Relaxed structures: Sr2Pd2Al

Films of Sr2Pd2Al with (100) faces were cut to different thicknesses. Each has the bulk's composition, and bare surfaces. The in-plane lattice was held at the bulk's, and all atoms relaxed.

Sr2Pd2Al (Fdd2), relaxed in r2SCAN (VASP):
{"group": "Fdd2", "cell": {"a": 10.415, "b": 15.699, "c": 6.048}, "sites": [["Al", "8a", 0, 0, 0.9946], ["Pd", "16b", 0.09, 0.3716, 0.2822], ["Sr", "16b", 0.0819, 0.2992, 0.7738]]}

The (100) surface of Sr2Pd2Al (Fdd2), 5.1 Å film, relaxed in r2SCAN (VASP):
10
Lattice="8.4118 -0.017 0 -2.163 5.6482 0 0 0 17.3761" pbc="T T F"
Sr -0.202 3.297 6.411
Pd 1.7 0.815 6.837
Al 3.186 2.655 7.481
Sr 5.255 5.484 8.059
Pd 5.452 2.429 8.342
Pd 1.247 2.437 9.034
Sr 1.049 5.492 9.317
Al -1.02 2.664 9.895
Pd 5.906 0.807 10.539
Sr 4.004 3.289 10.965

The (100) surface of Sr2Pd2Al (Fdd2), 5.1 Å film, relaxed in PBEsol (Quantum ESPRESSO):
10
Lattice="8.3582 0.0037 0 -2.1354 5.5763 0 0 0 17.3761" pbc="T T F"
Sr -0.222 3.243 6.464
Pd 1.683 0.795 6.868
Al 3.167 2.653 7.474
Sr 5.269 5.439 8.106
Pd 5.433 2.416 8.327
Pd 1.254 2.414 9.049
Sr 1.09 5.437 9.27
Al -1.012 2.651 9.902
Pd 5.862 0.797 10.508
Sr 3.957 3.244 10.912

The (100) surface of Sr2Pd2Al (Fdd2), 7.7 Å film, relaxed in r2SCAN (VASP):
15
Lattice="8.4118 -0.017 0 -2.163 5.6482 0 0 0 19.9357" pbc="T T F"
Sr -0.332 3.231 6.36
Pd 1.643 0.849 6.798
Al 3.165 2.65 7.484
Sr 5.293 5.505 8.137
Pd 5.464 2.384 8.366
Sr 1.337 5.424 9.004
Pd 1.195 2.319 9.077
Al -1.114 2.91 9.968
Pd 5.974 0.911 10.859
Sr 3.794 3.127 10.931
Pd 0.59 3.756 11.57
Sr 0.796 0.545 11.799
Al 2.123 5.49 12.452
Pd 4.46 5.166 13.138
Sr 6.501 2.609 13.575

The (100) surface of Sr2Pd2Al (Fdd2), 7.7 Å film, relaxed in PBEsol (Quantum ESPRESSO):
15
Lattice="8.3582 0.0037 0 -2.1354 5.5763 0 0 0 19.9357" pbc="T T F"
Sr -0.338 3.184 6.441
Pd 1.605 0.804 6.871
Al 3.133 2.624 7.497
Sr 5.255 5.446 8.175
Pd 5.428 2.359 8.371
Sr 1.348 5.367 9.025
Pd 1.178 2.291 9.108
Al -1.119 2.923 9.968
Pd 5.951 0.922 10.828
Sr 3.77 3.098 10.91
Pd 0.607 3.71 11.564
Sr 0.81 0.547 11.761
Al 2.138 5.441 12.439
Pd 4.491 5.106 13.065
Sr 6.483 2.599 13.495

The (100) surface of Sr2Pd2Al (Fdd2), 10.2 Å film, relaxed in r2SCAN (VASP):
20
Lattice="8.4118 -0.017 0 -2.163 5.6482 0 0 0 22.4952" pbc="T T F"
Sr -0.283 3.263 6.356
Pd 1.673 0.856 6.802
Al 3.206 2.65 7.468
Sr 5.271 5.516 8.017
Pd 5.489 2.39 8.361
Sr 1.343 5.447 9.022
Pd 1.227 2.357 9.06
Al -1.083 2.836 9.958
Pd 5.94 0.854 10.873
Sr 3.794 3.201 10.876
Sr 0.67 0.386 11.619
Pd 0.653 3.686 11.622
Al 4.205 0.004 12.538
Pd 4.351 5.173 13.435
Sr 6.631 2.615 13.474
Pd 0.202 5.223 14.134
Sr 2.146 2.7 14.478
Al -2.081 5.482 15.027
Pd 4.797 3.671 15.693
Sr 5.004 0.431 16.139

The (100) surface of Sr2Pd2Al (Fdd2), 10.2 Å film, relaxed in PBEsol (Quantum ESPRESSO):
20
Lattice="8.3582 0.0037 0 -2.1354 5.5763 0 0 0 22.4952" pbc="T T F"
Sr -0.287 3.214 6.46
Pd 1.644 0.822 6.892
Al 3.183 2.633 7.501
Sr 5.254 5.455 8.093
Pd 5.461 2.357 8.391
Pd 1.231 2.333 9.119
Sr 1.357 5.394 9.058
Al -1.073 2.839 9.978
Pd 5.921 0.86 10.864
Sr 3.788 3.181 10.876
Sr 0.676 0.391 11.619
Pd 0.675 3.647 11.631
Al 4.174 0.052 12.518
Sr 6.604 2.608 13.437
Pd 4.342 5.123 13.376
Pd 0.215 5.143 14.104
Sr 2.143 2.665 14.402
Al -2.064 5.419 14.995
Pd 4.755 3.612 15.603
Sr 4.96 0.428 16.035
